Relaxed structures: ZrGeO4

One point defect at a time was put into ZrGeO4: Ge vacancy; Zr-on-Ge antisite. The perfect cell has 24 atoms. Its lattice was held, and the atoms relaxed.

A neutral Ge vacancy in ZrGeO4 (Cmmm), 24-atom cell, spin-polarized, relaxed in PBEsol (VASP):
{"group": "P-1", "cell": {"a": 6.537, "b": 6.678, "c": 7.7, "alpha": 115.7, "beta": 115.12, "gamma": 90.0}, "sites": [["Ge", "1g", 0, 0.5, 0.5], ["Ge", "2i", 0.2443, 0.7047, 0.9669], ["O", "2i", 0.0602, 0.312, 0.033], ["O", "2i", 0.1006, 0.7948, 0.7433], ["O", "2i", 0.1248, 0.42, 0.7252], ["O", "2i", 0.2136, 0.9967, 0.5382], ["O", "2i", 0.2869, 0.9829, 0.188], ["O", "2i", 0.2985, 0.5183, 0.5034], ["O", "2i", 0.3604, 0.581, 0.1657], ["O", "2i", 0.4589, 0.2439, 0.0118], ["Zr", "2i", 0.0645, 0.1068, 0.7321], ["Zr", "2i", 0.3724, 0.3024, 0.261]]}

A neutral Zr-on-Ge antisite in ZrGeO4 (Cmmm), 24-atom cell, relaxed in PBEsol (VASP):
{"group": "Imm2", "cell": {"a": 6.537, "b": 12.241, "c": 6.678}, "sites": [["Ge", "2b", 0, 0.5, 0.481], ["Ge", "4d", 0, 0.2564, 0.4934], ["O", "4c", 0.1978, 0.5, 0.9892], ["O", "4c", 0.2068, 0, 0.9789], ["O", "4d", 0, 0.135, 0.3162], ["O", "4d", 0, 0.1441, 0.6931], ["O", "4d", 0, 0.3771, 0.3037], ["O", "4d", 0, 0.3811, 0.6705], ["O", "8e", 0.212, 0.2491, 0.9961], ["Zr", "2a", 0, 0, 0.5418], ["Zr", "4d", 0, 0.1264, 0.0138], ["Zr", "4d", 0, 0.3727, 0.9846]]}
